Relaxed structures: CuFeP

Hydrostatic pressure was applied to CuFeP. The atoms and the lattice relaxed at each pressure.

CuFeP (P-62m), at 2 GPa, spin-polarized, relaxed in PBE (VASP):
{"group": "P-62m", "cell": {"a": 5.979, "c": 3.44}, "sites": [["Cu", "3f", 0, 0.2596, 0], ["Fe", "3g", 0, 0.6032, 0.5], ["P", "1b", 0, 0, 0.5], ["P", "2c", "1/3", "2/3", 0]]}

CuFeP (P-62m), at 4 GPa, spin-polarized, relaxed in PBE (VASP):
{"group": "P-62m", "cell": {"a": 5.956, "c": 3.424}, "sites": [["Cu", "3f", 0, 0.2594, 0], ["Fe", "3g", 0, 0.6026, 0.5], ["P", "1b", 0, 0, 0.5], ["P", "2c", "1/3", "2/3", 0]]}

CuFeP (P-62m), at 6 GPa, spin-polarized, relaxed in PBE (VASP):
{"group": "P-62m", "cell": {"a": 5.932, "c": 3.41}, "sites": [["Cu", "3f", 0, 0.2591, 0], ["Fe", "3g", 0, 0.6019, 0.5], ["P", "1b", 0, 0, 0.5], ["P", "2c", "1/3", "2/3", 0]]}
